Crystal record: VCoAg (Imm2)

The starting structure is that of VNi2 (Immm), with Ni replaced by equal parts of Co and Ag in one ordered arrangement.

Method
The geometry is from PBE (GPAW, 650 eV cutoff) under symmetry constraints.

Computing times, on virtual CPUs of a shared server
Method | k-points | One run
PBE (GPAW) | 12×12×12 | 2.8 min on 4 CPUs
One run is the wall time to compute the 3-atom cell from scratch, at fixed geometry with those k-points, plus any analysis of its bands, orbitals and charges, which differs between methods.

The density of states is a broadened average over interpolated bands, and can be 20% or more from the value at the Fermi level itself. The properties listed below are for a state without spin. A further run found that under PBE a magnetic state lies lower, so the missing moment comes from the set-up and isn't that functional's prediction. The Fermi velocity is from interpolated bands, which at times puts it 10 to 20% too low.

Properties
Formation energy (eV/atom): PBE gives 0.191
Volume per atom (Å³): PBE gives 13.95
Density of states at E_F (states/eV per atom): PBE gives 1.02
Mean Fermi velocity (10⁵ m/s): PBE gives 1.8

It has no band gap in PBE, and the states at the Fermi level are mainly V d and Co d. The machine-learned potential MACE-MPA-0 has no result, as it relaxes the parent to another structure.

Stability
At 0 K, PBE in the program VASP finds no imaginary vibration at the zone centre. In PBE it is unstable against its elements, as long as it has no moment.

Structure
The crystal is orthorhombic (Imm2). Its primitive cell in extended XYZ format, in Å:
3
Lattice="-3.1173 0 0 0 2.9665 0 1.5587 -1.4833 -4.5246" pbc="T T T"
V -1.559 1.483 -4.273
Co 0 0 -3.252
Ag -1.559 1.483 -1.525